SnPbSb2O4ICl (Cm)

SnPbSb2O4ICl was built from PbSbO2I (Cmcm) by replacing 50% of the I by Cl in an ordered pattern, then making a 2 + 2 superlattice of Pb and Sn (100) planes (on the ordered crystal's own axes).

Our DFT code relaxed the cell in HSE06, with our DFT code's soft PAW datasets, plane waves to 420 eV, Gaussian smearing of 0.02 eV. A copy was also relaxed with r2SCAN (our DFT code).

Computing times, on virtual CPUs of a shared AMD EPYC server
Method | k-points | One run
HSE06 (our DFT code) | 4×4×2 | 2.3 min on 4 CPUs
r2SCAN (our DFT code) | 4×4×2 | 2.9 min on 1 CPU
MS2 (VASP) | 4×4×2 | not given
rMGGAC (VASP) | 4×4×2 | not given
B1WC (VASP) | 2×2×1 | not given
One run is the wall time to compute the 20-atom cell from scratch, at fixed geometry with those k-points, plus any analysis of its bands, orbitals and charges, which differs between methods.

A machine-learned potential finds that this structure, once disturbed, distorts and gains at least 13 meV per atom. Spin-orbit coupling is left out of the properties listed below, though the crystal holds I, Pb and Sb. The formation energy's elemental references include the I2 molecule.

The crystal is monoclinic (Cm). Its primitive cell in extended XYZ format, in Å:
20
Lattice="5.6122 0 0 -2.8061 6.8938 0.0291 0 0.0504 10.9031" pbc="T T T"
O 1.501 0.095 5.463
O -1.262 6.877 0.04
O 4.111 0.095 5.463
O 1.262 6.877 0.04
O 4.085 0.081 2.758
O 1.266 6.85 8.188
O 1.527 0.081 2.758
O -1.266 6.85 8.188
Sb 2.806 1.13 4.094
Sb 2.806 0.939 9.516
Sb 0 5.954 1.393
Sb 0 5.911 6.85
Cl 0 2.723 4.095
Cl 0 3.851 9.651
I 2.806 3.463 1.436
I 2.806 3.55 6.796
Sn 2.806 5.8 4.067
Sn 0 1.366 6.73
Pb 2.806 5.334 9.56
Pb 0 1.564 1.331

Property | Method and value
Band gap (eV) | HSE06 gives 2.69, r2SCAN gives 2.13
Formation energy (eV/atom) | HSE06 gives −1.139, r2SCAN gives −1.288
Volume per atom (Å³) | HSE06 gives 21.09, r2SCAN gives 20.90

In HSE06 the gap is indirect. PBEsol in our DFT code disagrees on the band gap, giving 1.37 eV.

At 0 K, PBEsol in our DFT code finds no imaginary vibration at the zone centre, though the machine-learned potential MACE-MPA-0 finds a vibration that is very soft or unstable.